Relaxed structures: Fe2CoNi

Films of Fe2CoNi with (110) faces were cut to different thicknesses. Each has the bulk's composition, and bare surfaces. Indices refer to the conventional cell of the ordered crystal (Pmmm). On the tetragonal axes of the simpler crystal in which Co and Ni aren't told apart, (110) is of the type {101}. The in-plane lattice was held at the bulk's, and all atoms relaxed.

Fe2CoNi (Pmmm), spin-polarized, relaxed in LDA (VASP):
{"group": "Pmmm", "cell": {"a": 2.414, "b": 3.435, "c": 4.836}, "sites": [["Co", "1h", 0.5, 0.5, 0.5], ["Fe", "2q", 0, 0, 0.2557], ["Ni", "1f", 0.5, 0.5, 0]]}

The (110) surface of Fe2CoNi (Pmmm), 3.9 Å film, spin-polarized, relaxed in LDA (VASP):
8
Lattice="4.8356 0 0 0 4.1982 0 0 0 14.9745" pbc="T T F"
Fe 1.224 3.167 6.388
Fe 3.612 3.167 6.388
Ni 0 1.068 6.576
Co 2.418 1.068 6.613
Ni 0 3.169 8.398
Co 2.418 3.168 8.361
Fe 1.224 1.069 8.587
Fe 3.612 1.069 8.587

The (110) surface of Fe2CoNi (Pmmm), 5.9 Å film, spin-polarized, relaxed in LDA (VASP):
12
Lattice="4.8356 0 0 0 4.1982 0 0 0 16.949" pbc="T T F"
Ni 0 0.713 6.499
Co 2.418 0.7 6.479
Fe 1.223 2.816 6.506
Fe 3.613 2.816 6.506
Fe 1.222 1.425 8.475
Fe 3.614 1.425 8.475
Ni 0 3.524 8.475
Co 2.418 3.524 8.475
Fe 1.223 0.034 10.443
Fe 3.613 0.034 10.443
Ni 0 2.136 10.45
Co 2.418 2.15 10.471

The (110) surface of Fe2CoNi (Pmmm), 7.9 Å film, spin-polarized, relaxed in LDA (VASP):
16
Lattice="4.8356 0 0 0 4.1982 0 0 0 18.9236" pbc="T T F"
Ni 0 0.712 6.503
Co 2.418 0.703 6.485
Fe 1.226 2.816 6.514
Fe 3.609 2.816 6.514
Fe 1.222 1.407 8.462
Fe 3.614 1.407 8.462
Ni 0 3.509 8.46
Co 2.418 3.524 8.467
Fe 1.222 0.056 10.462
Fe 3.614 0.056 10.462
Co 2.418 2.137 10.457
Ni 0 2.152 10.464
Ni 0 0.751 12.42
Co 2.418 0.76 12.438
Fe 1.226 2.846 12.41
Fe 3.609 2.846 12.41
